Relaxed structures: Ga2PAs

The amount of Hg in Ga2PAs was varied, by putting it in place of one Ga atom (site 3 of 4) in cells of 32 and 16 atoms. In each cell the atoms and the lattice relaxed.

Ga2PAs (R3), relaxed in r2SCAN (our DFT code):
{"group": "R3", "cell": {"a": 9.652, "c": 11.813}, "sites": [["As", "3a", 0, 0, 0.6375], ["As", "9b", 0.0931, 0.6888, 0.548], ["Ga", "3a", 0, 0, 0.1558], ["Ga", "3a", 0, 0, 0.8405], ["Ga", "9b", 0.0402, 0.2766, 0.6158], ["Ga", "9b", 0.1133, 0.7134, 0.054], ["P", "3a", 0, 0, 0.3533], ["P", "9b", 0.0247, 0.2611, 0.1199]]}

Ga2PAs (R3), relaxed in PBEsol (our DFT code):
{"group": "R3", "cell": {"a": 9.601, "c": 11.745}, "sites": [["As", "3a", 0, 0, 0.6338], ["As", "9b", 0.0914, 0.6857, 0.5474], ["Ga", "3a", 0, 0, 0.1555], ["Ga", "3a", 0, 0, 0.8393], ["Ga", "9b", 0.0404, 0.2773, 0.6161], ["Ga", "9b", 0.1143, 0.7142, 0.0544], ["P", "3a", 0, 0, 0.3548], ["P", "9b", 0.0215, 0.2592, 0.121]]}

Ga2PAs (R3), relaxed in LDA (CP2K):
{"group": "R3", "cell": {"a": 9.543, "c": 11.675}, "sites": [["As", "3a", 0, 0, 0.6339], ["As", "9b", 0.0915, 0.6859, 0.5474], ["Ga", "3a", 0, 0, 0.1554], ["Ga", "3a", 0, 0, 0.8392], ["Ga", "9b", 0.0404, 0.2773, 0.6161], ["Ga", "9b", 0.1143, 0.7142, 0.0544], ["P", "3a", 0, 0, 0.3548], ["P", "9b", 0.0216, 0.2593, 0.1209]]}

Hg substituting for Ga (site 3 of 4) in Ga2PAs (R3), 6.25% Hg, relaxed in r2SCAN (our DFT code):
32
Lattice="-0.0168 -5.6122 -7.9331 4.7879 -2.7594 7.9104 -4.8495 -2.8144 7.9288" pbc="T T T"
Ga -0.032 -5.622 -6.082
P -0.103 -5.728 -3.761
Ga -1.584 -7.588 -0.621
Ga 2.461 -5.919 -0.636
Ga -0.95 -3.273 -0.616
As -0.02 -5.597 -0.397
P -2.471 -8.58 1.441
P 3.788 -6.172 1.4
P -1.375 -2.002 1.419
Ga -0.001 -5.572 1.999
As 0.992 -7.785 2.525
As -2.398 -5.376 2.467
As 1.374 -3.584 2.551
Ga -2.365 -3.144 3.338
Ga -1.005 -8.851 3.365
Ga 3.312 -4.792 3.362
Hg -3.489 -6.538 4.549
Ga 2.397 -8.01 4.569
Ga 0.773 -2.292 4.596
P -1.301 -7.641 5.436
P 2.363 -5.808 5.365
P -1.087 -3.438 5.393
Ga -0.047 -5.603 5.822
As 1.245 -9.124 6.473
As 2.351 -2.587 6.505
As -3.798 -4.953 6.61
P -0.049 -5.567 8.164
Ga 0.796 -7.793 8.541
Ga -2.384 -5.165 8.617
Ga 1.47 -3.724 8.554
As -0.053 -5.577 11.568
Ga -0.064 -5.571 13.979

Hg substituting for Ga (site 3 of 4) in Ga2PAs (R3), 6.25% Hg, relaxed in PBEsol (our DFT code):
32
Lattice="-0.017 -5.5774 -7.8874 4.7583 -2.7444 7.8665 -4.8202 -2.7999 7.8849" pbc="T T T"
Ga -0.032 -5.587 -6.054
P -0.097 -5.688 -3.724
Ga -1.588 -7.543 -0.616
Ga 2.446 -5.887 -0.625
Ga -0.943 -3.248 -0.609
As -0.026 -5.567 -0.443
P -2.459 -8.495 1.444
P 3.741 -6.15 1.405
P -1.334 -2.007 1.427
Ga -0.001 -5.538 1.965
As 1.008 -7.727 2.505
As -2.388 -5.377 2.456
As 1.35 -3.552 2.533
Ga -1.003 -8.791 3.349
Ga -2.346 -3.128 3.323
Ga 3.296 -4.773 3.352
Hg -3.452 -6.516 4.538
Ga 2.385 -7.957 4.551
Ga 0.755 -2.283 4.579
P 2.345 -5.747 5.35
P -1.268 -7.609 5.422
P -1.111 -3.434 5.379
Ga -0.047 -5.567 5.788
As 1.203 -9.052 6.427
As 2.333 -2.6 6.463
As -3.745 -4.916 6.561
P -0.048 -5.535 8.137
Ga 0.782 -7.747 8.502
Ga 1.469 -3.714 8.516
Ga -2.364 -5.125 8.58
As -0.056 -5.544 11.459
Ga -0.068 -5.543 13.884

Hg substituting for Ga (site 3 of 4) in Ga2PAs (R3), 6.25% Hg, relaxed in LDA (CP2K):
32
Lattice="-0.0166 -5.5454 -7.8413 4.7281 -2.7267 7.819 -4.7925 -2.7831 7.8385" pbc="T T T"
Ga -0.031 -5.555 -6.02
P -0.094 -5.655 -3.704
Ga -1.581 -7.498 -0.613
Ga 2.428 -5.85 -0.622
Ga -0.94 -3.232 -0.605
As -0.028 -5.534 -0.439
P -2.447 -8.449 1.433
P 3.721 -6.112 1.394
P -1.328 -1.995 1.417
Ga 0.001 -5.506 1.953
As -2.372 -5.339 2.44
As 0.997 -7.684 2.49
As 1.347 -3.535 2.52
Ga -1.001 -8.74 3.328
Ga 3.282 -4.747 3.334
Ga -2.334 -3.106 3.305
Ga 2.37 -7.911 4.521
Hg -3.435 -6.468 4.507
Ga 0.752 -2.27 4.551
P 2.329 -5.716 5.316
P -1.103 -3.411 5.346
P -1.269 -7.561 5.386
Ga -0.049 -5.533 5.752
As 1.192 -8.996 6.386
As 2.318 -2.581 6.426
As -3.729 -4.891 6.525
P -0.049 -5.502 8.087
Ga 0.777 -7.7 8.449
Ga -2.351 -5.097 8.53
Ga 1.458 -3.69 8.464
As -0.058 -5.51 11.397
Ga -0.069 -5.509 13.806

Hg substituting for Ga (site 3 of 4) in Ga2PAs (R3), 12.5% Hg, relaxed in r2SCAN (our DFT code):
16
Lattice="4.8412 2.8824 3.982 -4.7909 2.7675 4.0021 -0.0742 -5.619 3.9699" pbc="T T T"
Ga -0.016 -0.02 1.876
P -0.085 -0.095 4.208
Ga 0.779 -2.269 4.612
Hg 1.39 1.918 4.575
Ga -2.358 0.392 4.677
P -1.08 -3.448 5.411
P -2.39 2.601 5.448
P 3.574 0.817 5.461
As 2.391 -2.525 6.456
As -3.504 -0.789 6.537
As 1.077 3.512 6.651
Ga 2.484 -0.28 7.324
Ga -1.536 -2.014 7.369
Ga -0.925 2.371 7.38
As -0.005 0.024 7.618
Ga 0.013 0.051 10.028

Hg substituting for Ga (site 3 of 4) in Ga2PAs (R3), 12.5% Hg, relaxed in PBEsol (our DFT code):
16
Lattice="4.8115 2.8679 3.9589 -4.7586 2.7474 3.9799 -0.0779 -5.5829 3.9462" pbc="T T T"
Ga -0.017 -0.016 1.862
P -0.075 -0.085 4.202
Ga 0.756 -2.258 4.6
Hg 1.407 1.889 4.564
Ga -2.336 0.405 4.66
P -1.112 -3.44 5.394
P 3.595 0.792 5.447
P -2.378 2.622 5.427
As 2.371 -2.54 6.42
As -3.523 -0.762 6.487
As 1.105 3.495 6.597
Ga -1.537 -2.001 7.328
Ga 2.464 -0.279 7.286
Ga -0.918 2.366 7.335
As -0.015 0.023 7.524
Ga 0.013 0.049 9.945

Hg substituting for Ga (site 3 of 4) in Ga2PAs (R3), 12.5% Hg, relaxed in LDA (CP2K):
16
Lattice="4.7818 2.8511 3.9339 -4.7304 2.7305 3.9567 -0.0787 -5.5504 3.9229" pbc="T T T"
Ga -0.018 -0.017 1.848
P -0.076 -0.085 4.174
Hg 1.395 1.885 4.531
Ga 0.754 -2.245 4.57
Ga -2.323 0.398 4.631
P -1.102 -3.419 5.36
P 3.565 0.789 5.412
P -2.366 2.601 5.393
As 2.356 -2.519 6.381
As -3.495 -0.763 6.451
As 1.09 3.471 6.559
Ga 2.445 -0.273 7.244
Ga -1.522 -1.994 7.287
Ga -0.918 2.349 7.293
As -0.017 0.024 7.485
Ga 0.012 0.048 9.889
